Relaxed structures: YRh2Zn2

Films of YRh2Zn2 were cut with (100) or (101) faces. Each has the bulk's composition, and bare surfaces. Indices refer to the conventional cell of the ordered crystal (P4/mbm). The in-plane lattice was held at the bulk's, and all atoms relaxed.

YRh2Zn2 (P4/mbm), relaxed in PBEsol:
{"group": "P4/mbm", "cell": {"a": 7.187, "c": 3.032}, "sites": [["Rh", "4h", 0.1756, 0.6756, 0.5], ["Y", "2a", 0, 0, 0], ["Zn", "4g", 0.1199, 0.3801, 0]]}

YRh2Zn2 (P4/mbm), relaxed in r2SCAN+D3(BJ)-ATM:
{"group": "P4/mbm", "cell": {"a": 7.201, "c": 3.054}, "sites": [["Rh", "4h", 0.1759, 0.6759, 0.5], ["Y", "2a", 0, 0, 0], ["Zn", "4g", 0.1196, 0.3804, 0]]}

The (100) surface of YRh2Zn2 (P4/mbm), 10.8 Å film, relaxed in r2SCAN:
15
Lattice="7.2205 0 0 0 3.065 0 0 0 22.7147" pbc="T T F"
Zn 2.936 0 6.724
Rh 5.039 1.532 6.802
Y 7.153 0 7.662
Zn 4.445 0 8.712
Rh 2.215 1.532 8.737
Rh 5.917 1.532 10.174
Zn 0.868 0 10.426
Y 3.61 0 11.357
Zn 6.353 0 12.289
Rh 1.303 1.532 12.541
Zn 2.776 0 14.003
Rh 5.005 1.532 13.978
Y 0.067 0 15.053
Rh 2.181 1.532 15.912
Zn 4.284 0 15.991

The (100) surface of YRh2Zn2 (P4/mbm), 10.8 Å film, relaxed in PBEsol:
15
Lattice="7.1868 0 0 0 3.0318 0 0 0 22.7147" pbc="T T F"
Zn 2.914 0 6.738
Rh 5.022 1.516 6.815
Y 7.116 0 7.699
Zn 4.412 0 8.726
Rh 2.209 1.516 8.765
Rh 5.898 1.516 10.166
Zn 0.869 0 10.437
Y 3.593 0 11.357
Zn 6.318 0 12.278
Rh 1.288 1.516 12.549
Rh 4.978 1.516 13.95
Zn 2.774 0 13.989
Y 0.071 0 15.015
Rh 2.165 1.516 15.899
Zn 4.273 0 15.976

The (100) surface of YRh2Zn2 (P4/mbm), 10.8 Å film, relaxed in r2SCAN+D3(BJ)-ATM:
15
Lattice="7.2007 0 0 0 3.0544 0 0 0 22.7147" pbc="T T F"
Zn 2.927 0 6.735
Rh 5.031 1.527 6.806
Y 7.139 0 7.672
Zn 4.436 0 8.718
Rh 2.217 1.527 8.755
Rh 5.906 1.527 10.174
Zn 0.867 0 10.429
Y 3.6 0 11.357
Zn 6.334 0 12.285
Rh 1.294 1.527 12.54
Zn 2.765 0 13.997
Rh 4.984 1.527 13.96
Y 0.061 0 15.043
Rh 2.17 1.527 15.908
Zn 4.274 0 15.98

The (101) surface of YRh2Zn2 (P4/mbm), 11.2 Å film, relaxed in r2SCAN:
40
Lattice="7.2205 0 0 0 7.8441 0 0 0 23.75" pbc="T T F"
Zn 0.785 2.253 6.831
Rh 4.716 5.851 6.799
Y 3.767 3.204 7.002
Y 7.103 7.295 7.024
Zn 6.529 4.261 7.569
Rh 2.477 0.592 7.71
Rh 5.871 1.736 8.126
Zn 2.478 5.853 8.177
Rh 1.441 3.637 8.823
Zn 4.624 7.38 8.76
Rh 4.681 4.742 9.312
Zn 0.801 1.099 9.492
Y 3.603 1.975 10.188
Zn 6.406 3.044 10.239
Y 0.025 5.864 10.334
Rh 2.525 7.212 10.369
Rh 5.911 0.443 10.765
Zn 2.656 4.646 10.879
Zn 4.564 6.248 11.544
Rh 1.242 2.666 11.629
Rh 4.852 3.78 12.121
Zn 0.953 0.198 12.206
Zn 6.267 1.8 12.871
Rh 2.301 6.003 12.984
Y 3.636 0.582 13.416
Rh 6.135 7.078 13.38
Zn 2.796 3.402 13.511
Y 7.214 4.471 13.562
Zn 4.411 5.347 14.258
Rh 1.071 1.704 14.438
Rh 5.051 2.809 14.927
Zn 1.014 6.91 14.99
Zn 6.088 0.593 15.573
Rh 2.261 4.71 15.624
Rh 6.087 5.854 16.04
Zn 2.919 2.185 16.181
Y 0.157 3.242 16.748
Y 3.492 6.995 16.726
Zn 4.395 4.193 16.919
Rh 1.105 0.595 16.95

The (101) surface of YRh2Zn2 (P4/mbm), 11.2 Å film, relaxed in PBEsol:
40
Lattice="7.1868 0 0 0 7.8001 0 0 0 23.75" pbc="T T F"
Zn 0.78 2.198 6.874
Rh 4.69 5.82 6.851
Y 3.731 3.181 7.049
Y 7.054 7.223 7.093
Zn 6.501 4.218 7.597
Rh 2.519 0.588 7.745
Rh 5.822 1.708 8.154
Zn 2.45 5.81 8.195
Zn 4.615 7.31 8.822
Rh 1.438 3.592 8.851
Rh 4.657 4.694 9.326
Zn 0.801 1.081 9.496
Y 3.589 1.954 10.206
Zn 6.377 3.019 10.247
Y 0.025 5.816 10.355
Rh 2.499 7.165 10.378
Rh 5.898 0.444 10.784
Zn 2.643 4.61 10.877
Zn 4.542 6.219 11.536
Rh 1.237 2.642 11.633
Rh 4.831 3.767 12.117
Zn 0.949 0.191 12.214
Zn 6.236 1.8 12.873
Rh 2.305 5.966 12.966
Y 3.618 0.594 13.395
Rh 6.093 7.045 13.372
Zn 2.784 3.391 13.503
Y 7.183 4.456 13.543
Zn 4.394 5.329 14.254
Rh 1.064 1.715 14.423
Rh 5.031 2.818 14.899
Zn 1.022 6.9 14.928
Zn 6.043 0.6 15.555
Rh 2.229 4.702 15.596
Rh 6.112 5.822 16.005
Zn 2.908 2.192 16.153
Y 0.138 3.229 16.701
Y 3.46 6.987 16.657
Rh 1.096 0.589 16.899
Zn 4.374 4.211 16.876

The (101) surface of YRh2Zn2 (P4/mbm), 11.2 Å film, relaxed in r2SCAN+D3(BJ)-ATM:
40
Lattice="7.2007 0 0 0 7.8217 0 0 0 23.75" pbc="T T F"
Zn 0.781 2.24 6.841
Rh 4.696 5.838 6.807
Y 3.754 3.193 7.006
Y 7.083 7.263 7.034
Zn 6.51 4.249 7.579
Rh 2.483 0.592 7.717
Rh 5.85 1.729 8.134
Zn 2.466 5.835 8.186
Rh 1.436 3.624 8.831
Zn 4.616 7.352 8.774
Rh 4.668 4.727 9.317
Zn 0.8 1.091 9.494
Y 3.594 1.969 10.191
Zn 6.389 3.034 10.242
Y 0.025 5.844 10.343
Rh 2.518 7.193 10.374
Rh 5.896 0.443 10.77
Zn 2.649 4.632 10.88
Zn 4.552 6.231 11.544
Rh 1.24 2.657 11.63
Rh 4.84 3.77 12.12
Zn 0.952 0.197 12.205
Zn 6.249 1.796 12.87
Rh 2.296 5.984 12.98
Y 3.626 0.583 13.407
Rh 6.119 7.056 13.376
Zn 2.789 3.393 13.508
Y 7.195 4.458 13.559
Zn 4.4 5.336 14.256
Rh 1.067 1.701 14.433
Rh 5.036 2.804 14.919
Zn 1.016 6.897 14.976
Zn 6.067 0.592 15.564
Rh 2.249 4.699 15.616
Rh 6.083 5.836 16.033
Zn 2.91 2.179 16.171
Y 0.154 3.235 16.744
Y 3.483 6.986 16.716
Rh 1.096 0.59 16.943
Zn 4.381 4.187 16.909
